Relaxed structures: SiSn

Biaxial strain was applied to SiSn in the (0001) plane. Positive strain is tensile. The atoms and the rest of the lattice relaxed, so that the only stress is the imposed one.

SiSn (P-6m2), relaxed in HSE06 (VASP):
{"group": "P-6m2", "cell": {"a": 4.227, "c": 6.978}, "sites": [["Si", "2g", 0, 0, 0.1697], ["Sn", "2h", "1/3", "2/3", 0.297]]}

SiSn (P-6m2), relaxed in SOGGA11 (VASP):
{"group": "P-6m2", "cell": {"a": 4.224, "c": 7.002}, "sites": [["Si", "2g", 0, 0, 0.1682], ["Sn", "2h", "1/3", "2/3", 0.2968]]}

SiSn (P-6m2), relaxed in B3PW91 (VASP):
{"group": "P-6m2", "cell": {"a": 4.235, "c": 6.994}, "sites": [["Si", "2g", 0, 0, 0.1696], ["Sn", "2h", "1/3", "2/3", 0.297]]}

SiSn (P-6m2), -0.8% biaxial strain in the (0001) plane, relaxed in HSE06 (VASP):
{"group": "P-6m2", "cell": {"a": 4.193, "c": 6.996}, "sites": [["Si", "2g", 0, 0, 0.169], ["Sn", "2h", "1/3", "2/3", 0.2978]]}

SiSn (P-6m2), -0.8% biaxial strain in the (0001) plane, relaxed in SOGGA11 (VASP):
{"group": "P-6m2", "cell": {"a": 4.19, "c": 7.031}, "sites": [["Si", "2g", 0, 0, 0.1673], ["Sn", "2h", "1/3", "2/3", 0.2979]]}

SiSn (P-6m2), -0.8% biaxial strain in the (0001) plane, relaxed in B3PW91 (VASP):
{"group": "P-6m2", "cell": {"a": 4.201, "c": 7.011}, "sites": [["Si", "2g", 0, 0, 0.1689], ["Sn", "2h", "1/3", "2/3", 0.2978]]}

SiSn (P-6m2), +0.8% biaxial strain in the (0001) plane, relaxed in HSE06 (VASP):
{"group": "P-6m2", "cell": {"a": 4.26, "c": 6.961}, "sites": [["Si", "2g", 0, 0, 0.1703], ["Sn", "2h", "1/3", "2/3", 0.2962]]}

SiSn (P-6m2), +0.8% biaxial strain in the (0001) plane, relaxed in PBEsol (Quantum ESPRESSO):
{"group": "P-6m2", "cell": {"a": 4.255, "c": 6.943}, "sites": [["Si", "2g", 0, 0, 0.1706], ["Sn", "2h", "1/3", "2/3", 0.2962]]}

SiSn (P-6m2), +0.8% biaxial strain in the (0001) plane, relaxed in r2SCAN (VASP):
{"group": "P-6m2", "cell": {"a": 4.266, "c": 6.977}, "sites": [["Si", "2g", 0, 0, 0.17], ["Sn", "2h", "1/3", "2/3", 0.2963]]}

SiSn (P-6m2), +0.8% biaxial strain in the (0001) plane, relaxed in SOGGA11 (VASP):
{"group": "P-6m2", "cell": {"a": 4.258, "c": 6.978}, "sites": [["Si", "2g", 0, 0, 0.1691], ["Sn", "2h", "1/3", "2/3", 0.2959]]}

SiSn (P-6m2), +0.8% biaxial strain in the (0001) plane, relaxed in LDA (GPAW):
{"group": "P-6m2", "cell": {"a": 4.216, "c": 6.877}, "sites": [["Si", "2g", 0, 0, 0.1713], ["Sn", "2h", "1/3", "2/3", 0.2969]]}

SiSn (P-6m2), +0.8% biaxial strain in the (0001) plane, relaxed in B3PW91 (VASP):
{"group": "P-6m2", "cell": {"a": 4.269, "c": 6.978}, "sites": [["Si", "2g", 0, 0, 0.1702], ["Sn", "2h", "1/3", "2/3", 0.2963]]}

SiSn (P-6m2), +1.6% biaxial strain in the (0001) plane, relaxed in HSE06 (VASP):
{"group": "P-6m2", "cell": {"a": 4.294, "c": 6.946}, "sites": [["Si", "2g", 0, 0, 0.1709], ["Sn", "2h", "1/3", "2/3", 0.2955]]}

SiSn (P-6m2), +1.6% biaxial strain in the (0001) plane, relaxed in PBEsol (Quantum ESPRESSO):
{"group": "P-6m2", "cell": {"a": 4.289, "c": 6.917}, "sites": [["Si", "2g", 0, 0, 0.1713], ["Sn", "2h", "1/3", "2/3", 0.2953]]}

SiSn (P-6m2), +1.6% biaxial strain in the (0001) plane, relaxed in r2SCAN (VASP):
{"group": "P-6m2", "cell": {"a": 4.3, "c": 6.961}, "sites": [["Si", "2g", 0, 0, 0.1706], ["Sn", "2h", "1/3", "2/3", 0.2956]]}

SiSn (P-6m2), +1.6% biaxial strain in the (0001) plane, relaxed in SOGGA11 (VASP):
{"group": "P-6m2", "cell": {"a": 4.292, "c": 6.955}, "sites": [["Si", "2g", 0, 0, 0.17], ["Sn", "2h", "1/3", "2/3", 0.295]]}

SiSn (P-6m2), +1.6% biaxial strain in the (0001) plane, relaxed in LDA (GPAW):
{"group": "P-6m2", "cell": {"a": 4.249, "c": 6.851}, "sites": [["Si", "2g", 0, 0, 0.1721], ["Sn", "2h", "1/3", "2/3", 0.2959]]}

SiSn (P-6m2), +1.6% biaxial strain in the (0001) plane, relaxed in B3PW91 (VASP):
{"group": "P-6m2", "cell": {"a": 4.303, "c": 6.963}, "sites": [["Si", "2g", 0, 0, 0.1708], ["Sn", "2h", "1/3", "2/3", 0.2956]]}

SiSn (P-6m2), +1.6% biaxial strain in the (0001) plane, other dimensions held, relaxed in HSE06 (VASP):
{"group": "P-6m2", "cell": {"a": 4.294, "c": 6.978}, "sites": [["Si", "2g", 0, 0, 0.1705], ["Sn", "2h", "1/3", "2/3", 0.2958]]}

SiSn (P-6m2), +1.6% biaxial strain in the (0001) plane, other dimensions held, relaxed in PBEsol (Quantum ESPRESSO):
{"group": "P-6m2", "cell": {"a": 4.289, "c": 6.963}, "sites": [["Si", "2g", 0, 0, 0.1707], ["Sn", "2h", "1/3", "2/3", 0.2956]]}

SiSn (P-6m2), +1.6% biaxial strain in the (0001) plane, other dimensions held, relaxed in r2SCAN (VASP):
{"group": "P-6m2", "cell": {"a": 4.3, "c": 6.993}, "sites": [["Si", "2g", 0, 0, 0.1702], ["Sn", "2h", "1/3", "2/3", 0.2958]]}

SiSn (P-6m2), +1.6% biaxial strain in the (0001) plane, other dimensions held, relaxed in SOGGA11 (VASP):
{"group": "P-6m2", "cell": {"a": 4.292, "c": 7.002}, "sites": [["Si", "2g", 0, 0, 0.1693], ["Sn", "2h", "1/3", "2/3", 0.2954]]}

SiSn (P-6m2), +1.6% biaxial strain in the (0001) plane, other dimensions held, relaxed in LDA (GPAW):
{"group": "P-6m2", "cell": {"a": 4.249, "c": 6.896}, "sites": [["Si", "2g", 0, 0, 0.1715], ["Sn", "2h", "1/3", "2/3", 0.2963]]}

SiSn (P-6m2), +1.6% biaxial strain in the (0001) plane, other dimensions held, relaxed in B3PW91 (VASP):
{"group": "P-6m2", "cell": {"a": 4.303, "c": 6.993}, "sites": [["Si", "2g", 0, 0, 0.1704], ["Sn", "2h", "1/3", "2/3", 0.2958]]}
